Computed properties of SrBa4O5 (C2/m)

SrBa4O5 was built from SrCa4O5 (C2/m) by replacing Ca by Ba.

How was it computed?
VASP relaxed the cell in PBEsol, with PBE PAW potentials (O, Sr_sv, Ba_sv_GW), a 520 eV cutoff, Gaussian smearing of 0.02 eV. That geometry also served for the hybrid HSE06 (VASP) and r2SCAN (GPAW). A copy was also relaxed with the machine-learned potential MACE-MPA-0.

Computing times, on virtual CPUs of a shared Intel Xeon server
Method | k-points | One run
PBEsol (VASP) | 7×7×7 | not given
r2SCAN (GPAW) | 7×7×7 | 27 min on 8 CPUs
HSE06 (VASP) | 4×4×4 | not given
MACE-MPA-0 | n/a | under 1 s on 1 CPU
One run is the wall time to compute the 10-atom cell from scratch, at fixed geometry with those k-points, plus any analysis of its bands, orbitals and charges, which differs between methods.

What does the calculation predict?
Property | Method and value
Band gap (eV) | PBEsol gives 2.05, HSE06 gives 3.50, r2SCAN gives 2.47
Formation energy (eV/atom) | PBEsol gives −2.668, MACE-MPA-0 gives −2.634
Volume per atom (Å³) | PBEsol gives 19.92, MACE-MPA-0 gives 21.01
Bulk modulus (GPa) | MACE-MPA-0 gives 64

In PBEsol the gap is nearly direct; the valence edge is mainly O p; the conduction edge is mainly Ba d.

What is known of its stability?
At 0 K, MACE-MPA-0 finds no imaginary vibration in a supercell of 40 atoms.

Where are the atoms?
The crystal is monoclinic (C2/m). Its primitive cell in POSCAR format:
SrBa4O5
1.0
0 -3.8263 0
-6.3628 1.9132 0.0042
-1.7251 1.9132 -8.1788
O Ba Sr
5 4 1
Direct
0 0.5 0.5
0.8057 0.8993 0.7122
0.1943 0.1007 0.2878
0.5938 0.2822 0.9053
0.4062 0.7178 0.0947
0.797 0.3973 0.1967
0.203 0.6027 0.8033
0.5976 0.8018 0.3935
0.4024 0.1982 0.6065
0 0 0

Ba has 6 O at 2.66 to 2.86 Å; Sr has 6 O at 2.61 to 2.63 Å.